Relaxed structures: Fe3Sn

In Fe3Sn, one Fe atom in 18 was replaced by Mg or W. All runs used one cell of 24 atoms, in which the atoms and the lattice relaxed.

Fe3Sn (P63/mmc), spin-polarized, relaxed in GAM (VASP):
{"group": "P6_3/mmc", "cell": {"a": 5.491, "c": 4.41}, "sites": [["Fe", "6h", 0.155, 0.31, 0.25], ["Sn", "2d", "1/3", "2/3", 0.75]]}

Mg substituting for Fe in Fe3Sn (P63/mmc), 1 in 18, spin-polarized, relaxed in r2SCAN (VASP):
24
Lattice="5.518 0 4.3584 -2.7645 4.8061 4.3652 -2.7645 -4.8061 4.3652" pbc="T T T"
Fe 1.227 -0.687 3.245
Fe -1.275 -0.686 3.26
Fe 0.02 1.458 3.267
Fe -1.534 -4.112 5.446
Sn 2.807 -1.589 5.441
Fe -1.257 0.737 5.422
Fe -2.744 3.379 5.441
Sn -2.816 -1.589 5.467
Mg -0.005 -1.626 5.454
Fe 1.248 0.737 5.486
Fe 4.302 0.713 5.483
Sn -0.005 3.192 5.454
Sn -2.78 1.572 7.543
Fe 2.754 -3.344 7.633
Fe -4.295 -0.71 7.642
Fe 1.266 -0.686 7.647
Fe -0.029 1.458 7.641
Sn 2.754 1.628 7.633
Fe 1.522 4.096 7.631
Sn 0.007 -3.234 7.73
Fe -1.236 -0.687 7.663
Fe -0.03 -1.427 9.831
Fe -1.24 0.694 9.827
Fe 1.207 0.713 9.783

Mg substituting for Fe in Fe3Sn (P63/mmc), 1 in 18, spin-polarized, relaxed in PBEsol (VASP):
24
Lattice="5.3911 0 4.2822 -2.6919 4.6734 4.2776 -2.6919 -4.6734 4.2776" pbc="T T T"
Fe -1.23 -0.701 3.173
Fe 1.218 -0.709 3.163
Fe 0.021 1.418 3.203
Fe -1.479 -3.978 5.344
Mg 0.003 -1.515 5.349
Sn 2.755 -1.528 5.33
Fe -1.245 0.747 5.307
Sn 0.003 3.111 5.349
Fe -2.669 3.243 5.329
Sn -2.749 -1.528 5.368
Fe 1.251 0.747 5.391
Fe 4.198 0.714 5.373
Sn -2.694 1.513 7.403
Fe 2.699 -3.21 7.49
Fe -4.186 -0.693 7.495
Fe -1.212 -0.709 7.535
Fe 1.236 -0.701 7.525
Fe -0.015 1.418 7.495
Sn 2.699 1.563 7.49
Fe 1.501 3.98 7.481
Sn 0.008 -3.16 7.573
Fe -0.017 -1.43 9.646
Fe -1.207 0.696 9.631
Fe 1.199 0.714 9.607

Mg substituting for Fe in Fe3Sn (P63/mmc), 1 in 18, spin-polarized, relaxed in GAM (VASP):
24
Lattice="5.528 0 4.4289 -2.7673 4.7964 4.4331 -2.7673 -4.7964 4.4331" pbc="T T T"
Fe -1.308 -0.722 3.309
Fe 1.289 -0.735 3.297
Fe 0.016 1.491 3.335
Fe -1.508 -4.077 5.538
Mg -0.003 -1.566 5.54
Sn 2.817 -1.59 5.519
Fe -1.325 0.783 5.523
Sn -0.003 3.197 5.54
Fe -2.745 3.295 5.542
Sn -2.822 -1.59 5.56
Fe 4.265 0.734 5.558
Fe 1.32 0.783 5.556
Fe -0.022 1.491 7.744
Sn -2.784 1.566 7.7
Fe 1.497 4.064 7.75
Fe 2.761 -3.272 7.754
Sn 0.011 -3.231 7.812
Fe -4.27 -0.732 7.763
Fe -1.294 -0.735 7.782
Fe 1.302 -0.722 7.77
Sn 2.761 1.616 7.754
Fe 1.258 0.734 9.95
Fe -0.027 -1.502 9.971
Fe -1.265 0.719 9.974

W substituting for Fe in Fe3Sn (P63/mmc), 1 in 18, spin-polarized, relaxed in r2SCAN (VASP):
24
Lattice="5.5259 0 4.3593 -2.7617 4.764 4.3578 -2.7617 -4.764 4.3578" pbc="T T T"
Fe -1.192 -0.672 3.248
Fe 1.262 -0.717 3.258
Fe 0.013 1.456 3.261
Sn -2.798 -1.582 5.411
W 0.001 -1.518 5.448
Fe -1.238 0.735 5.442
Sn 0.001 3.186 5.448
Fe -2.748 3.36 5.429
Fe -1.503 -4.034 5.455
Sn 2.8 -1.582 5.485
Fe 1.24 0.735 5.453
Fe 4.283 0.719 5.461
Fe 2.764 -3.421 7.628
Fe -4.264 -0.742 7.618
Fe -1.26 -0.717 7.638
Fe 1.194 -0.672 7.648
Fe -0.011 1.456 7.634
Sn -2.775 1.562 7.563
Sn 2.764 1.584 7.628
Fe 1.504 4.022 7.635
Sn 0.015 -3.202 7.691
Fe -0.012 -1.404 9.825
Fe -1.257 0.73 9.799
Fe 1.245 0.719 9.794

W substituting for Fe in Fe3Sn (P63/mmc), 1 in 18, spin-polarized, relaxed in PBEsol (VASP):
24
Lattice="5.4269 0 4.2708 -2.7135 4.6549 4.2709 -2.7135 -4.6549 4.2709" pbc="T T T"
Fe -1.237 -0.708 3.19
Fe 1.231 -0.714 3.172
Fe 0.011 1.392 3.211
Fe -1.461 -3.927 5.33
Sn 2.773 -1.539 5.323
W 0 -1.414 5.339
Fe -1.255 0.731 5.313
Sn 0 3.106 5.339
Fe -2.698 3.264 5.33
Sn -2.773 -1.539 5.354
Fe 1.255 0.731 5.364
Fe 4.228 0.703 5.353
Sn -2.716 1.506 7.398
Fe 2.713 -3.239 7.474
Fe -4.211 -0.705 7.487
Fe -1.231 -0.714 7.505
Fe 1.237 -0.708 7.487
Fe -0.011 1.392 7.466
Sn 2.713 1.543 7.474
Fe 1.497 3.95 7.461
Sn 0.003 -3.149 7.55
Fe -0.015 -1.391 9.618
Fe -1.253 0.728 9.618
Fe 1.199 0.703 9.595

W substituting for Fe in Fe3Sn (P63/mmc), 1 in 18, spin-polarized, relaxed in GAM (VASP):
24
Lattice="5.5291 0 4.4206 -2.7668 4.7493 4.4234 -2.7668 -4.7493 4.4234" pbc="T T T"
Fe 1.302 -0.755 3.299
Fe -1.285 -0.731 3.304
Fe 0.011 1.448 3.328
Fe -1.465 -3.992 5.531
Sn -2.805 -1.566 5.534
Sn 2.802 -1.566 5.522
W -0.002 -1.488 5.528
Fe 4.262 0.741 5.532
Fe -1.31 0.759 5.524
Fe 1.306 0.759 5.532
Sn -0.002 3.168 5.528
Fe -2.758 3.289 5.527
Fe 2.763 -3.273 7.738
Fe -4.261 -0.741 7.749
Fe -0.015 1.448 7.728
Sn -2.78 1.557 7.697
Sn 2.763 1.577 7.738
Fe 1.491 4.008 7.731
Sn 0.01 -3.192 7.783
Fe -1.306 -0.755 7.757
Fe 1.282 -0.731 7.752
Fe 1.263 0.741 9.945
Fe -1.306 0.757 9.949
Fe -0.013 -1.46 9.953
